Relaxed structures: InAl3As4

The amount of Zn in InAl3As4 was varied, by putting it in place of one Al atom (site 1 of 3) in cells of 32 and 16 atoms. In each cell the atoms and the lattice relaxed.

Zn substituting for Al (site 1 of 3) in InAl3As4 (Cm), 8.33% Zn, relaxed in PBEsol (GPAW):
32
Lattice="5.5637 -2.0356 6.9785 6.7893 6.1065 0.0085 -8.0041 2.0235 6.9493" pbc="T T T"
As 0.487 2.015 1.273
In 3.045 2.046 1.733
As 3.789 4.084 3.174
Al -0.559 2.047 3.498
Al 6.223 4.055 3.515
As 0.034 0.001 4.787
As 6.814 2.019 4.814
As 0.043 4.076 4.807
Al 2.46 -0.03 5.238
Al -4.334 2.03 5.203
Al 2.473 4.068 5.232
As 3.143 2.024 6.431
As -3.642 4.062 6.424
As 9.961 4.068 6.443
As 3.137 6.108 6.441
Al -1.231 4.079 6.95
Al 5.551 6.099 6.932
Al 5.554 2.013 6.961
As -0.728 2.026 8.242
As -0.734 6.115 8.238
As 6.052 4.067 8.256
In 1.852 2.029 8.696
In 8.64 4.068 8.671
In 1.822 6.085 8.701
As 2.571 -0.01 10.136
As -4.229 2.027 10.124
As 2.568 4.061 10.154
Al -1.796 1.998 10.481
Al 5.002 4.086 10.502
As -1.183 -0.006 11.776
Al 1.237 4.073 12.21
Zn 4.343 6.091 13.899

Zn substituting for Al (site 1 of 3) in InAl3As4 (Cm), 16.7% Zn, relaxed in PBEsol (GPAW):
16
Lattice="-6.7833 2.027 -0.0137 1.222 4.0634 -6.9703 1.2205 -4.0493 -6.9624" pbc="T T T"
As -0.561 2.034 -10.77
Al -4.887 -0.015 -10.432
As -4.315 2.037 -9.144
Al -1.884 2.05 -8.705
As -1.2 0.007 -7.504
As -1.175 4.068 -7.507
Al 1.217 0.004 -6.969
As -5.08 -0.017 -5.7
As -5.086 4.087 -5.708
In -2.519 4.051 -5.282
In -2.519 0.013 -5.248
As -1.766 2.042 -3.794
Al -6.123 0.022 -3.467
As -5.537 2.03 -2.158
Al -3.117 2.012 -1.747
Zn -0.009 -0.001 -0.04
